Relaxed structures: TiO2

In TiO2, a fraction x of the Ti atoms was replaced by Ge. Every composition used one cell of 12 atoms with 4 of these sites, and the atoms and the lattice relaxed.

Ti3GeO8 (P3m1), relaxed in LDA (CP2K):
{"group": "P3m1", "cell": {"a": 5.771, "c": 9.445}, "sites": [["Ge", "1a", 0, 0, 0.9397], ["O", "1a", 0, 0, 0.7583], ["O", "1c", "2/3", "1/3", 0.2444], ["O", "3d", 0.3252, 0.1626, 0.9983], ["O", "3d", 0.3328, 0.1664, 0.5011], ["Ti", "1a", 0, 0, 0.5693], ["Ti", "1c", "2/3", "1/3", 0.0555], ["Ti", "1c", "2/3", "1/3", 0.4344]]}

TiGeO4 (P63mc), relaxed in LDA (CP2K):
{"group": "P6_3mc", "cell": {"a": 5.705, "c": 9.301}, "sites": [["Ge", "2b", "1/3", "2/3", 0.4376], ["O", "2b", "1/3", "2/3", 0.2537], ["O", "6c", 0.0068, 0.5034, 0.4988], ["Ti", "2b", "1/3", "2/3", 0.0622]]}

TiGe3O8 (P3m1), unstable to distortion according to a learned potential, relaxed in LDA (CP2K):
{"group": "P3m1", "cell": {"a": 5.599, "c": 9.219}, "sites": [["Ge", "1a", 0, 0, 0.5556], ["Ge", "1c", "2/3", "1/3", 0.071], ["Ge", "1c", "2/3", "1/3", 0.4385], ["O", "1a", 0, 0, 0.7407], ["O", "1c", "2/3", "1/3", 0.2545], ["O", "3d", 0.3332, 0.1666, 0.4964], ["O", "3d", 0.339, 0.1695, 0.0053], ["Ti", "1a", 0, 0, 0.9347]]}
